LaAuAl5 (P4/mmm)

LaAuAl5 was built from LaIrAl5 (P4/mmm) by replacing Ir by Au.

Our DFT code relaxed the cell in r2SCAN, with our DFT code's soft PAW datasets, plane waves to 500 eV, Gaussian smearing of 0.1 eV. A copy was also relaxed with PBEsol (our DFT code).

Computing times, on virtual CPUs of a shared AMD EPYC server
Method | k-points | One run
r2SCAN (our DFT code) | 9×9×5 | 37 s on 1 CPU
PBEsol (our DFT code) | 9×9×5 | 16 s on 1 CPU
SCAN+rVV10 (VASP) | 9×9×5 | not given
r2SCAN+SOC (our DFT code) | 9×9×5 | 50 s on 1 CPU
HSE06 (our DFT code) | 7×7×4 | 41 s on 2 CPUs
N12-SX (VASP) | 8×8×4 | not given
RPA@r2SCAN (VASP) | n/a | not given
One run is the wall time to compute the 7-atom cell from scratch, at fixed geometry with those k-points, plus any analysis of its bands, orbitals and charges, which differs between methods. N12-SX (VASP) takes its exact exchange from every second k-point along each axis. The RPA's time for a cell covers about twenty starts of its program, on the primitive cell and several k-meshes, which count as one run.

The resistivity is only the part that phonons cause in a perfect, ordered crystal, by the Boltzmann equation with harmonic phonons and no thermal expansion. In tests, half of 74 compounds measured 1.1 to 2 times r2SCAN's value, or 1.2 to 2.1 times PBEsol's, in part from their defects. A quarter measured more, carbides often several times as much, and a few about a third less than was computed. Spin-orbit coupling is left out, and can matter with Au: in tests with Ta, W, Re, Ir and Pt, leaving it out put the resistivity 4 to 36% low. The mean over directions is the inverse of the mean conductivity, and is near a polycrystal's value.

Method | Formation energy (eV/atom) | Volume per atom (Å³) | Resistivity from phonons at 300 K (mean over directions), in μΩ cm | Bulk modulus (GPa)
r2SCAN | −0.337 | 20.09 | 22.6 | n/a
PBEsol | −0.343 | 19.80 | 21.9 | 81

It has no band gap in r2SCAN. It has none in HSE06 or N12-SX either. Local-orbital vdW-DF in the program SIESTA disagrees on the volume per atom, giving 21.59 Å³.

At 0 K, r2SCAN finds no imaginary vibration in a supercell of 126 atoms, though the machine-learned potential PET-OMAD-S finds it unstable, with imaginary vibration in a supercell of 28 atoms (down to 67i cm⁻¹). The RPA's numerical error is about 5 meV per atom in a crystal with a clear gap and 15 in one without, or at times three times that, so it doesn't resolve smaller differences. In RPA@r2SCAN (VASP), at the r2SCAN geometry, this crystal's formation energy from the elements is −0.346 eV/atom.

The crystal is tetragonal (P4/mmm). Its primitive cell in JSON:
{"lattice_angstrom": [[4.4484, 0.0, 0.0], [0.0, 4.4484, 0.0], [0.0, 0.0, 7.1059]], "species": ["Al", "Al", "Al", "Al", "Al", "La", "Au"], "fractional": [[0.5, 0.5, 0.0], [0.0, 0.5, 0.2992], [0.0, 0.5, 0.7008], [0.5, 0.0, 0.2992], [0.5, 0.0, 0.7008], [0.0, 0.0, 0.0], [0.0, 0.0, 0.5]]}